Crystal record: CaGaO (P4/nmm)

This crystal was built from CaGaN (P4/nmm) by replacing N by O.

r2SCAN: meta-GGA DFT (our DFT code), gave the structure
PBEsol: plane-wave DFT (our DFT code), relaxed for itself

Computing times, on virtual CPUs of a shared Intel Xeon (Granite Rapids) server
Method | k-points | One run
r2SCAN (our DFT code) | 11×11×5 | 32 s on 1 CPU
r2SCAN (VASP) | 11×11×5 | not given
PBEsol (our DFT code) | 11×11×5 | 14 s on 1 CPU
r2SCAN+D3(BJ) (our DFT code) | 11×11×5 | 19 s on 1 CPU
One run is the wall time to compute the 6-atom cell from scratch, at fixed geometry with those k-points, plus any analysis of its bands, orbitals and charges, which differs between methods.

The cell's proportions changed by 25% as it relaxed. A machine-learned potential finds that this structure, once disturbed, distorts and gains at least 48 meV per atom. The plasma energy is the unscreened one, from the bands' slopes on the Fermi surface, which was sampled on a fine grid of its own, and not on the k-mesh. It is not the plasmon's energy, which is shifted by transitions between bands. Among metals that have been measured, Drude fits to optical data mostly come within 10% of such values for simple and noble metals. They are up to about 40% lower for transition metals and their compounds, and lower still for strongly correlated ones. The mean over directions is a root mean square, and can be far from the value in any one direction: here the values in the basal plane and along c differ by a factor of up to 8.0. In so anisotropic a metal, the value for the direction that conducts least is rough, and can be off twofold or more. The product ρλ of resistivity and mean free path follows from the Fermi surface alone, which was sampled on a fine grid of its own, and not on the k-mesh. It assumes one mean free path λ for all electrons, and gives neither ρ nor λ by itself. The smaller it is, the less resistivity a thin film's or wire's surfaces add. As a guide to real films it is rough: among metals that have been measured, fits to resistivity against thickness match it for some, and are larger for most, at times tenfold. The mean over directions is a harmonic one, and can be far from the value in any one direction: here the values in the basal plane and along c differ more than tenfold.

The crystal is tetragonal (P4/nmm). Its primitive cell in POSCAR format:
CaGaO
1.0
3.3319 0 0
0 3.3319 0
0 0 8.9012
O Ca Ga
2 2 2
Direct
0 0.5 0.6264
0.5 0 0.3736
0.5 0 0.638
0 0.5 0.362
0 0.5 0.9206
0.5 0 0.0794

Property | Method and value
Formation energy (eV/atom) | r2SCAN gives −1.882, PBEsol gives −1.815
Volume per atom (Å³) | r2SCAN gives 16.47, PBEsol gives 16.07
Drude plasma energy (mean over directions), in eV | r2SCAN gives 6.23, PBEsol gives 5.98
Resistivity times mean free path, ρλ (mean over directions), in 10⁻¹⁶ Ω m² | r2SCAN gives 15.7, PBEsol gives 15.7

It has no band gap in r2SCAN, and the states at the Fermi level are mainly Ga p and Ga s. BLYP in the program VASP disagrees on the volume per atom, giving 18.68 Å³.

At 0 K, PBEsol finds it unstable, with imaginary vibration at the zone centre (down to 152i cm⁻¹).